Ca2Mg2OF6 (Pmmn)

Ca2Mg2OF6 was derived from Mg4OF6 (P42/nmc; itself made from Cd4OF6 by substitution) by replacing 50% of the Mg by Ca in an ordered pattern.

How was it computed?
PBEsol: plane-wave DFT (VASP), gave the structure
HSE06: hybrid DFT (VASP), at the PBEsol geometry
SevenNet-0: machine-learned potential, relaxed for itself

Computing times, on virtual CPUs of a shared server
Method | k-points | One run
PBEsol (VASP) | 3×3×5 | 5.5 min on 2 CPUs
mBJ (VASP) | 3×3×5 | 3.7 min on 6 CPUs
HSE06 (VASP) | 2×2×3 | 6.8 min on 12 CPUs
SevenNet-0 | n/a | under 1 s on 1 CPU
One run is the wall time to compute the 22-atom cell from scratch, at fixed geometry with those k-points, plus any analysis of its bands, orbitals and charges, which differs between methods.

A machine-learned potential finds that this structure, once disturbed, distorts and gains at least 15 meV per atom.

What does the calculation predict?
Method | Band gap (eV) | Formation energy (eV/atom) | Volume per atom (Å³) | Harmonic-mean electron mass (m_e)
PBEsol | 4.62 | −3.530 | 12.34 | 0.505
HSE06 | 6.48 | n/a | n/a | n/a
SevenNet-0 | n/a | −3.470 | 12.96 | n/a

In PBEsol the gap is direct; the valence edge is mainly O p.

What is known of its stability?
At 0 K, SevenNet-0 finds it unstable, with imaginary vibration at the zone centre (down to 68i cm⁻¹).

Where are the atoms?
The crystal is orthorhombic (Pmmn). Its primitive cell in POSCAR format:
Ca2Mg2OF6
1.0
7.0195 0 0
0 7.441 0
0 0 5.1971
O F Ca Mg
2 12 4 4
Direct
0.5 0.5 0.9576
0 0 0.5424
0.5 0 0.9202
0.5 0 0.4569
0 0.5 0.5798
0 0.5 0.0431
0.7896 0.8006 0.9861
0.2896 0.6994 0.5139
0.2896 0.3006 0.5139
0.7896 0.1994 0.9861
0.2104 0.8006 0.9861
0.7104 0.6994 0.5139
0.2104 0.1994 0.9861
0.7104 0.3006 0.5139
0.5 0.2468 0.1896
0.5 0.7532 0.1896
0 0.2532 0.3104
0 0.7468 0.3104
0.2511 0 0.7233
0.7489 0 0.7233
0.2489 0.5 0.7767
0.7511 0.5 0.7767